Relaxed structures: NiPS3

One point defect at a time was put into NiPS3: S vacancy (site 2 of 2); Ni vacancy; S-on-Ni antisite. The perfect cell has 30 atoms. Its lattice was held, and the atoms relaxed.

A neutral Ni vacancy in NiPS3 (C2/m), 30-atom cell, spin-polarized, relaxed in rVV10:
{"group": "C2", "cell": {"a": 12.814, "b": 10.174, "c": 10.061, "beta": 120.11}, "sites": [["Ni", "2b", 0, 0.996, 0.5], ["Ni", "4c", 0.1649, 0.5015, 0.8307], ["Ni", "4c", 0.1662, 0.1665, 0.8327], ["P", "4c", 0.0802, 0.3335, 0.4867], ["P", "4c", 0.091, 0.8305, 0.8548], ["P", "4c", 0.2433, 0.8355, 0.8125], ["S", "4c", 0.0015, 0.0018, 0.7495], ["S", "4c", 0.0016, 0.3318, 0.7508], ["S", "4c", 0.004, 0.6593, 0.7605], ["S", "4c", 0.1608, 0.1536, 0.5873], ["S", "4c", 0.1655, 0.1659, 0.0783], ["S", "4c", 0.1668, 0.8408, 0.5814], ["S", "4c", 0.1689, 0.5083, 0.0673], ["S", "4c", 0.1703, 0.4999, 0.5952], ["S", "4c", 0.1839, 0.84, 0.0973]]}

A neutral S-on-Ni antisite in NiPS3 (C2/m), 30-atom cell, spin-polarized, relaxed in rVV10:
30
Lattice="-3.9118 -3.399 6.3301 4.8998 1.6875 6.3301 -3.9102 6.7738 6.3293" pbc="T T T"
P -0.054 -0.04 1.038
S -2.91 -1.647 4.81
S 0.016 -0.077 4.796
S 2.791 1.785 4.835
P -0.962 1.717 5.218
Ni -3.891 -0.009 6.316
S -1.251 5.089 6.783
P -0.893 1.664 7.428
S -4.724 1.771 7.76
S -4.846 -1.675 7.905
S -1.965 -0.026 7.9
S 1.09 1.709 7.882
S -2.103 3.413 7.904
S -1.9 6.708 7.997
S 1.432 4.973 8.171
S -3.908 0.032 11.088
S -0.952 1.632 11.132
S -3.963 3.402 11.069
S 1.916 3.35 11.126
S -0.973 5.092 11.062
P -1.995 3.362 11.587
Ni 0.928 5.071 12.501
Ni -4.848 5.06 12.615
Ni -1.952 6.75 12.586
Ni -1.948 0.043 12.665
P -1.87 3.358 13.799
S -0.04 6.679 14.142
S -2.941 5.119 14.157
S -2.241 3.346 17.078
P -2.978 5.057 17.802
